Computed properties of Zr3Mg (Pm-3n)

This crystal was derived from Zr3Sn (Pm-3n) by replacing Sn by Mg.

How was it computed?
Structure relaxed by PBEsol in the program VASP. Relaxed separately: the machine-learned potential SevenNet-0.

Computing times, on virtual CPUs of a shared server
Method | k-points | One run
PBEsol (VASP) | 6×6×6 | 52 s on 1 CPU
SevenNet-0 | n/a | under 1 s on 1 CPU
One run is the wall time to compute the 8-atom cell from scratch, at fixed geometry with those k-points, plus any analysis of its bands, orbitals and charges, which differs between methods.

The density of states is a broadened average over interpolated bands, and can be 20% or more from the value at the Fermi level itself. PBEsol: This metal's shear constants change too much with the k-mesh or smearing to give.

Where are the atoms?
The crystal is cubic (Pm-3n). Its primitive cell in POSCAR format:
Zr3Mg
1.0
5.5971 0 0
0 5.5971 0
0 0 5.5971
Zr Mg
6 2
Direct
0.5 0.25 0
0.5 0.75 0
0.25 0 0.5
0.75 0 0.5
0 0.5 0.25
0 0.5 0.75
0.5 0.5 0.5
0 0 0

What is known of its stability?
At 0 K, PBEsol finds no imaginary vibration at the zone centre. In PBEsol it is unstable against its elements.

What does the calculation predict?
Formation energy (eV/atom): PBEsol gives 0.094, SevenNet-0 gives 0.052
Volume per atom (Å³): PBEsol gives 21.92, SevenNet-0 gives 22.69
Bulk modulus (GPa): PBEsol gives 85, SevenNet-0 gives 76
Density of states at E_F (states/eV per atom): PBEsol gives 1.04
Highest phonon at Γ (cm⁻¹): PBEsol gives 262, SevenNet-0 gives 221

It has no band gap in PBEsol, and the states at the Fermi level are mainly Zr d.